Computed properties of LaZn3O4 (P-43m)

LaZn3O4 was derived from GdO (F-43m) by replacing Gd by Zn, then replacing 25% of the Zn by La in an ordered pattern.

We optimised the atoms and lattice with plane-wave r2SCAN in VASP, keeping the symmetry. For comparison we relaxed it with PBEsol (Quantum ESPRESSO) and the machine-learned potential MACE-MPA-0.

Computing times, on virtual CPUs of a shared server
Method | k-points | One run
r2SCAN (VASP) | 8×8×8 | not given
PBEsol (Quantum ESPRESSO) | 8×8×8 | 2.9 min on 2 CPUs
MACE-MPA-0 | n/a | under 1 s on 1 CPU
One run is the wall time to compute the 8-atom cell from scratch, at fixed geometry with those k-points, plus any analysis of its bands, orbitals and charges, which differs between methods.

The density of states is a broadened average over interpolated bands, and can be 20% or more from the value at the Fermi level itself.

data_LaZn3O4
_symmetry_space_group_name_H-M 'P-43m'
_symmetry_Int_Tables_number 215
_cell_length_a 4.862
_cell_length_b 4.862
_cell_length_c 4.862
_cell_angle_alpha 90
_cell_angle_beta 90
_cell_angle_gamma 90
loop_
_atom_site_label
_atom_site_fract_x
_atom_site_fract_y
_atom_site_fract_z
O1 0.2279 0.2279 0.2279
La1 0.5 0.5 0.5
Zn1 0 0 0.5

Property | r2SCAN | PBEsol | MACE-MPA-0
Formation energy (eV/atom) | −1.919 | −1.749 | −1.872
Volume per atom (Å³) | 14.37 | 14.18 | 14.87
Bulk modulus (GPa) | n/a | n/a | 100
Density of states within 0.4 eV of E_F (states/eV per atom) | 0.13 | 0.13 | n/a

It has no band gap in r2SCAN.

At 0 K, local-orbital PBE in the program SIESTA finds no imaginary vibration at the zone centre. Its r2SCAN energy of mixing from ZnO and LaO in the F-43m structure is +21 meV/atom.